Relaxed structures: Mg3N2

In Mg3N2, one N atom in 16 (site 2 of 2) was replaced by Ge or Br. All runs used one cell of 40 atoms, in which the atoms and the lattice relaxed.

Mg3N2 (Ia-3), relaxed in mBEEF (VASP):
{"group": "Ia-3", "cell": {"a": 9.892}, "sites": [["Mg", "48e", 0.1111, 0.152, 0.6178], ["N", "8b", 0.25, 0.25, 0.25], ["N", "24d", 0, 0.25, 0.4696]]}

Mg3N2 (Ia-3), relaxed in r2SCAN+rVV10 (our DFT code):
{"group": "Ia-3", "cell": {"a": 9.916}, "sites": [["Mg", "48e", 0.1109, 0.1523, 0.6178], ["N", "8b", 0.25, 0.25, 0.25], ["N", "24d", 0, 0.25, 0.4691]]}

Ge substituting for N (site 2 of 2) in Mg3N2 (Ia-3), 1 in 16, spin-polarized, relaxed in r2SCAN (our DFT code):
{"group": "C2", "cell": {"a": 14.148, "b": 10.106, "c": 10.071, "beta": 134.23}, "sites": [["Ge", "2a", 0, 0.5102, 0], ["Mg", "4c", 0.1047, 0.8497, 0.468], ["Mg", "4c", 0.1097, 0.6175, 0.7064], ["Mg", "4c", 0.1101, 0.1175, 0.5136], ["Mg", "4c", 0.1125, 0.8871, 0.0145], ["Mg", "4c", 0.1135, 0.3522, 0.7544], ["Mg", "4c", 0.1157, 0.158, 0.9832], ["Mg", "4c", 0.1271, 0.6607, 0.2765], ["Mg", "4c", 0.1362, 0.3602, 0.2523], ["Mg", "4c", 0.1487, 0.0998, 0.2815], ["Mg", "4c", 0.151, 0.3913, 0.5254], ["Mg", "4c", 0.1606, 0.8902, 0.79], ["Mg", "4c", 0.1717, 0.631, 0.0302], ["N", "2a", 0, 0.033, 0], ["N", "2b", 0, 0.4714, 0.5], ["N", "2b", 0, 0.9702, 0.5], ["N", "4c", 0.0323, 0.2437, 0.2881], ["N", "4c", 0.0364, 0.7548, 0.7854], ["N", "4c", 0.2395, 0.7401, 0.7317], ["N", "4c", 0.2423, 0.9936, 0.5178], ["N", "4c", 0.2442, 0.2568, 0.7448], ["N", "4c", 0.2484, 0.0034, 0.032]]}

Ge substituting for N (site 2 of 2) in Mg3N2 (Ia-3), 1 in 16, spin-polarized, relaxed in PBEsol (our DFT code):
{"group": "C2", "cell": {"a": 14.158, "b": 10.118, "c": 10.082, "beta": 134.22}, "sites": [["Ge", "2a", 0, 0.511, 0], ["Mg", "4c", 0.1045, 0.8494, 0.4677], ["Mg", "4c", 0.1091, 0.6174, 0.7054], ["Mg", "4c", 0.1101, 0.1175, 0.5146], ["Mg", "4c", 0.112, 0.8871, 0.0145], ["Mg", "4c", 0.1135, 0.3518, 0.7548], ["Mg", "4c", 0.1156, 0.1591, 0.9833], ["Mg", "4c", 0.1271, 0.661, 0.2774], ["Mg", "4c", 0.1357, 0.3599, 0.2515], ["Mg", "4c", 0.1489, 0.099, 0.2818], ["Mg", "4c", 0.1515, 0.3918, 0.526], ["Mg", "4c", 0.1617, 0.8907, 0.7909], ["Mg", "4c", 0.1725, 0.6311, 0.0306], ["N", "2a", 0, 0.0336, 0], ["N", "2b", 0, 0.4709, 0.5], ["N", "2b", 0, 0.9697, 0.5], ["N", "4c", 0.0327, 0.2432, 0.2887], ["N", "4c", 0.037, 0.7548, 0.786], ["N", "4c", 0.2393, 0.7397, 0.7312], ["N", "4c", 0.2425, 0.9935, 0.5187], ["N", "4c", 0.2444, 0.2569, 0.7448], ["N", "4c", 0.2486, 0.0033, 0.0328]]}

Ge substituting for N (site 2 of 2) in Mg3N2 (Ia-3), 1 in 16, spin-polarized, relaxed in mBEEF (VASP):
{"group": "C2", "cell": {"a": 14.092, "b": 10.065, "c": 10.03, "beta": 134.23}, "sites": [["Ge", "2a", 0, 0.5094, 0], ["Mg", "4c", 0.1047, 0.8498, 0.4681], ["Mg", "4c", 0.1096, 0.6175, 0.7068], ["Mg", "4c", 0.1103, 0.1175, 0.5136], ["Mg", "4c", 0.1126, 0.8871, 0.0145], ["Mg", "4c", 0.1137, 0.3522, 0.7544], ["Mg", "4c", 0.1158, 0.158, 0.9834], ["Mg", "4c", 0.1272, 0.6607, 0.2759], ["Mg", "4c", 0.1366, 0.3601, 0.2528], ["Mg", "4c", 0.1485, 0.0999, 0.2811], ["Mg", "4c", 0.1508, 0.3914, 0.5253], ["Mg", "4c", 0.1605, 0.89, 0.7899], ["Mg", "4c", 0.1717, 0.631, 0.0304], ["N", "2a", 0, 0.0326, 0], ["N", "2b", 0, 0.4719, 0.5], ["N", "2b", 0, 0.9705, 0.5], ["N", "4c", 0.0318, 0.2438, 0.2876], ["N", "4c", 0.0359, 0.7547, 0.7851], ["N", "4c", 0.2394, 0.74, 0.7318], ["N", "4c", 0.2423, 0.9937, 0.5173], ["N", "4c", 0.2442, 0.2569, 0.7446], ["N", "4c", 0.2484, 0.0033, 0.0316]]}

Ge substituting for N (site 2 of 2) in Mg3N2 (Ia-3), 1 in 16, spin-polarized, relaxed in r2SCAN+rVV10 (our DFT code):
{"group": "C2", "cell": {"a": 14.124, "b": 10.089, "c": 10.052, "beta": 134.22}, "sites": [["Ge", "2a", 0, 0.5102, 0], ["Mg", "4c", 0.1047, 0.8497, 0.4679], ["Mg", "4c", 0.1094, 0.6176, 0.7062], ["Mg", "4c", 0.11, 0.1176, 0.5137], ["Mg", "4c", 0.1123, 0.887, 0.0144], ["Mg", "4c", 0.1137, 0.3522, 0.7547], ["Mg", "4c", 0.1158, 0.1582, 0.9832], ["Mg", "4c", 0.1273, 0.6608, 0.2769], ["Mg", "4c", 0.1362, 0.3601, 0.2521], ["Mg", "4c", 0.1487, 0.0995, 0.2814], ["Mg", "4c", 0.1509, 0.3915, 0.5253], ["Mg", "4c", 0.1607, 0.8904, 0.79], ["Mg", "4c", 0.1719, 0.6309, 0.0305], ["N", "2a", 0, 0.033, 0], ["N", "2b", 0, 0.4714, 0.5], ["N", "2b", 0, 0.9701, 0.5], ["N", "4c", 0.0323, 0.2436, 0.288], ["N", "4c", 0.0364, 0.7547, 0.7856], ["N", "4c", 0.2394, 0.7399, 0.7314], ["N", "4c", 0.2424, 0.9936, 0.5181], ["N", "4c", 0.2442, 0.2569, 0.7446], ["N", "4c", 0.2484, 0.0034, 0.032]]}

Ge substituting for N (site 2 of 2) in Mg3N2 (Ia-3), 1 in 16, spin-polarized, relaxed in HSE06 (our DFT code):
{"group": "C2", "cell": {"a": 14.126, "b": 10.092, "c": 10.06, "beta": 134.19}, "sites": [["Ge", "2a", 0, 0.5086, 0], ["Mg", "4c", 0.1042, 0.8498, 0.4674], ["Mg", "4c", 0.1096, 0.6175, 0.7065], ["Mg", "4c", 0.1102, 0.1174, 0.5137], ["Mg", "4c", 0.1125, 0.8874, 0.0143], ["Mg", "4c", 0.1133, 0.3523, 0.7542], ["Mg", "4c", 0.1155, 0.1587, 0.9835], ["Mg", "4c", 0.1273, 0.6607, 0.2768], ["Mg", "4c", 0.1373, 0.3597, 0.2543], ["Mg", "4c", 0.1484, 0.0994, 0.2813], ["Mg", "4c", 0.1511, 0.3914, 0.5259], ["Mg", "4c", 0.1607, 0.8903, 0.79], ["Mg", "4c", 0.1722, 0.6318, 0.0303], ["N", "2a", 0, 0.0331, 0], ["N", "2b", 0, 0.4715, 0.5], ["N", "2b", 0, 0.9703, 0.5], ["N", "4c", 0.0323, 0.2434, 0.2884], ["N", "4c", 0.0365, 0.7548, 0.7858], ["N", "4c", 0.2391, 0.7398, 0.7311], ["N", "4c", 0.242, 0.9934, 0.5171], ["N", "4c", 0.2443, 0.2569, 0.7449], ["N", "4c", 0.2486, 0.0035, 0.0318]]}

Br substituting for N (site 2 of 2) in Mg3N2 (Ia-3), 1 in 16, spin-polarized, relaxed in r2SCAN (VASP):
{"group": "C2", "cell": {"a": 14.266, "b": 10.129, "c": 10.111, "beta": 134.77}, "sites": [["Br", "2a", 0, 0.5172, 0], ["Mg", "4c", 0.1036, 0.8503, 0.4708], ["Mg", "4c", 0.1113, 0.1168, 0.5159], ["Mg", "4c", 0.1122, 0.6147, 0.7058], ["Mg", "4c", 0.1123, 0.8874, 0.0161], ["Mg", "4c", 0.1153, 0.3483, 0.7577], ["Mg", "4c", 0.1162, 0.1571, 0.9811], ["Mg", "4c", 0.1352, 0.669, 0.2988], ["Mg", "4c", 0.1399, 0.3587, 0.2611], ["Mg", "4c", 0.1502, 0.0999, 0.2826], ["Mg", "4c", 0.1527, 0.3901, 0.5284], ["Mg", "4c", 0.1633, 0.8852, 0.7978], ["Mg", "4c", 0.1829, 0.6375, 0.0308], ["N", "2a", 0, 0.0331, 0], ["N", "2b", 0, 0.4672, 0.5], ["N", "2b", 0, 0.9703, 0.5], ["N", "4c", 0.0348, 0.7511, 0.7848], ["N", "4c", 0.0351, 0.2457, 0.2886], ["N", "4c", 0.2436, 0.7435, 0.7378], ["N", "4c", 0.2478, 0.9971, 0.5269], ["N", "4c", 0.2492, 0.7525, 0.2519], ["N", "4c", 0.2493, 0.0011, 0.0345]]}

Br substituting for N (site 2 of 2) in Mg3N2 (Ia-3), 1 in 16, spin-polarized, relaxed in PBEsol (our DFT code):
{"group": "C2", "cell": {"a": 14.304, "b": 10.157, "c": 10.139, "beta": 134.78}, "sites": [["Br", "2a", 0, 0.5188, 0], ["Mg", "4c", 0.1035, 0.8496, 0.4707], ["Mg", "4c", 0.1105, 0.1169, 0.5157], ["Mg", "4c", 0.1116, 0.615, 0.7046], ["Mg", "4c", 0.1117, 0.8871, 0.016], ["Mg", "4c", 0.1148, 0.3485, 0.7568], ["Mg", "4c", 0.1157, 0.1572, 0.9812], ["Mg", "4c", 0.1351, 0.6696, 0.2988], ["Mg", "4c", 0.1388, 0.3584, 0.2591], ["Mg", "4c", 0.1506, 0.0988, 0.2832], ["Mg", "4c", 0.1532, 0.3907, 0.5288], ["Mg", "4c", 0.1631, 0.8865, 0.7971], ["Mg", "4c", 0.1827, 0.6367, 0.031], ["N", "2a", 0, 0.0334, 0], ["N", "2b", 0, 0.4668, 0.5], ["N", "2b", 0, 0.9697, 0.5], ["N", "4c", 0.0345, 0.2454, 0.288], ["N", "4c", 0.0358, 0.7511, 0.7858], ["N", "4c", 0.244, 0.7437, 0.7388], ["N", "4c", 0.2479, 0.9969, 0.528], ["N", "4c", 0.2492, 0.0011, 0.0349], ["N", "4c", 0.2496, 0.7525, 0.2517]]}

Br substituting for N (site 2 of 2) in Mg3N2 (Ia-3), 1 in 16, spin-polarized, relaxed in mBEEF (VASP):
{"group": "C2", "cell": {"a": 14.232, "b": 10.104, "c": 10.088, "beta": 134.77}, "sites": [["Br", "2a", 0, 0.5164, 0], ["Mg", "4c", 0.1035, 0.8502, 0.4708], ["Mg", "4c", 0.1116, 0.1166, 0.516], ["Mg", "4c", 0.1128, 0.6146, 0.7063], ["Mg", "4c", 0.1129, 0.8875, 0.0167], ["Mg", "4c", 0.1153, 0.3484, 0.7577], ["Mg", "4c", 0.1162, 0.1568, 0.981], ["Mg", "4c", 0.1357, 0.6694, 0.2997], ["Mg", "4c", 0.1405, 0.3587, 0.2625], ["Mg", "4c", 0.1505, 0.1001, 0.2826], ["Mg", "4c", 0.1531, 0.3901, 0.5291], ["Mg", "4c", 0.1635, 0.885, 0.798], ["Mg", "4c", 0.1829, 0.6375, 0.0308], ["N", "2a", 0, 0.0326, 0], ["N", "2b", 0, 0.4677, 0.5], ["N", "2b", 0, 0.9706, 0.5], ["N", "4c", 0.0345, 0.2457, 0.288], ["N", "4c", 0.0347, 0.751, 0.7847], ["N", "4c", 0.244, 0.7438, 0.7387], ["N", "4c", 0.2478, 0.9974, 0.5264], ["N", "4c", 0.2493, 0.7523, 0.2517], ["N", "4c", 0.2493, 0.001, 0.0342]]}

Br substituting for N (site 2 of 2) in Mg3N2 (Ia-3), 1 in 16, spin-polarized, relaxed in r2SCAN+rVV10 (our DFT code):
{"group": "C2", "cell": {"a": 14.261, "b": 10.132, "c": 10.106, "beta": 134.75}, "sites": [["Br", "2a", 0, 0.5174, 0], ["Mg", "4c", 0.1026, 0.8514, 0.4701], ["Mg", "4c", 0.1111, 0.1176, 0.5158], ["Mg", "4c", 0.1113, 0.614, 0.7048], ["Mg", "4c", 0.1115, 0.8878, 0.0154], ["Mg", "4c", 0.1159, 0.3467, 0.7605], ["Mg", "4c", 0.117, 0.159, 0.9805], ["Mg", "4c", 0.1347, 0.668, 0.299], ["Mg", "4c", 0.14, 0.3587, 0.261], ["Mg", "4c", 0.1493, 0.0999, 0.2822], ["Mg", "4c", 0.152, 0.3898, 0.5277], ["Mg", "4c", 0.1653, 0.8822, 0.8018], ["Mg", "4c", 0.1843, 0.6404, 0.0304], ["N", "2a", 0, 0.034, 0], ["N", "2b", 0, 0.4662, 0.5], ["N", "2b", 0, 0.9715, 0.5], ["N", "4c", 0.0331, 0.7512, 0.7828], ["N", "4c", 0.0387, 0.2456, 0.2924], ["N", "4c", 0.2414, 0.7424, 0.732], ["N", "4c", 0.2472, 0.7527, 0.2523], ["N", "4c", 0.2477, 0.9969, 0.5271], ["N", "4c", 0.2495, 0.0013, 0.0352]]}
